Relaxed structures: InGaP2

Films of InGaP2 with (110) faces were cut to different thicknesses. Each has the bulk's composition, and bare surfaces. The in-plane lattice was held at the bulk's, and all atoms relaxed.

InGaP2 (I-42d), relaxed in PBEsol (Quantum ESPRESSO):
{"group": "I-42d", "cell": {"a": 5.663, "c": 11.235}, "sites": [["Ga", "4b", 0, 0, 0.5], ["In", "4a", 0, 0, 0], ["P", "8d", 0.2235, 0.75, 0.625]]}

The (110) surface of InGaP2 (I-42d), 4.0 Å film, relaxed in PBEsol (Quantum ESPRESSO):
8
Lattice="6.8986 -0.0002 0 -2.2499 6.5214 0 0 0 15.218" pbc="T T F"
P 1.045 4.306 6.267
P 5.549 0.83 6.494
In -0.918 3.165 7.324
Ga 1.335 6.371 7.288
In 2.531 3.165 7.894
Ga -2.115 6.371 7.93
P 2.1 0.83 8.724
P 4.495 4.306 8.951

The (110) surface of InGaP2 (I-42d), 6.0 Å film, relaxed in PBEsol (Quantum ESPRESSO):
12
Lattice="6.8986 -0.0002 0 -2.2499 6.5214 0 0 0 17.2216" pbc="T T F"
P 1.224 4.166 6.297
P 5.717 0.666 6.486
In -0.974 3.137 6.942
Ga 1.346 6.37 6.974
P 2.088 0.853 8.467
Ga 6.702 0.14 8.611
In 2.129 3.4 8.611
P 4.523 4.269 8.755
Ga -0.934 3.172 10.248
In 1.366 6.419 10.28
P 5.883 0.899 10.735
P 1.11 4.006 10.925

The (110) surface of InGaP2 (I-42d), 8.0 Å film, relaxed in PBEsol (Quantum ESPRESSO):
16
Lattice="6.8986 -0.0002 0 -2.2499 6.5214 0 0 0 19.2252" pbc="T T F"
P 1.245 4.179 6.285
P 5.714 0.682 6.461
In -0.906 3.122 7.034
Ga 1.392 6.344 7.089
Ga 6.774 0.079 8.485
In 2.229 3.357 8.494
P 2.138 0.815 8.556
P 4.584 4.246 8.78
P 5.709 0.985 10.445
In 3.354 0.096 10.731
Ga 5.649 3.34 10.741
P 1.013 4.076 10.669
Ga 2.517 3.083 12.136
In -2.031 6.383 12.191
P 4.589 3.943 12.764
P 2.369 0.918 12.94
